Crystal record: Al3As2Sb (P2/m)

This crystal was derived from In3As2Sb (P2/m; itself made from InAs by substitution) by replacing In by Al.

Structure relaxed by r2SCAN in the program VASP. Also run on that structure: all-electron LDA (VWN) (FLEUR). Relaxed separately: PBEsol (VASP) and the machine-learned potential PET-MAD-S 1.6.

Computing times, on virtual CPUs of a shared Intel Xeon server
Method | k-points | One run
r2SCAN (VASP) | 5×9×4 | not given
r2SCAN (GPAW) | 5×9×4 | 3.5 min on 8 CPUs
PBEsol (VASP) | 5×9×4 | not given
LDA (VWN) (FLEUR) | 5×9×4 | not given
r2SCAN+D3(BJ) (VASP) | 5×9×4 | not given
PET-MAD-S 1.6 | n/a | under 1 s on 1 CPU
One run is the wall time to compute the 12-atom cell from scratch, at fixed geometry with those k-points, plus any analysis of its bands, orbitals and charges, which differs between methods.

A machine-learned potential finds that this structure, once disturbed, distorts and gains at least 43 meV per atom. The density of states is a broadened average over interpolated bands, and can be 20% or more from the value at the Fermi level itself.

{"space_group": "P2/m (No. 10)", "abc_angstrom": [6.617, 3.794, 9.575], "angles": [90, 90.02, 90], "sites": [["As", "2m", 0.6636, 0, 0.328], ["As", "1a", 0, 0, 0], ["As", "1e", 0.5, 0.5, 0], ["Al", "2m", 0.3467, 0, 0.1498], ["Al", "1c", 0, 0, 0.5], ["Al", "2n", 0.8188, 0.5, 0.1601], ["Al", "1h", 0.5, 0.5, 0.5], ["Sb", "2n", 0.1697, 0.5, 0.3287]]}

Formation energy (eV/atom): r2SCAN gives −0.122, PBEsol gives −0.112, PET-MAD-S 1.6 gives −0.128
Volume per atom (Å³): r2SCAN gives 20.03, PBEsol gives 19.85, PET-MAD-S 1.6 gives 20.10
Bulk modulus (GPa): PET-MAD-S 1.6 gives 77
Density of states within 0.4 eV of E_F (states/eV per atom): r2SCAN gives 0.35, PBEsol gives 0.39, LDA (VWN) gives 0.40

It has no band gap in r2SCAN, and the states at the Fermi level are mainly As p and Sb p.

At 0 K, PET-MAD-S 1.6 finds it unstable, with imaginary vibration at the zone centre (down to 59i cm⁻¹).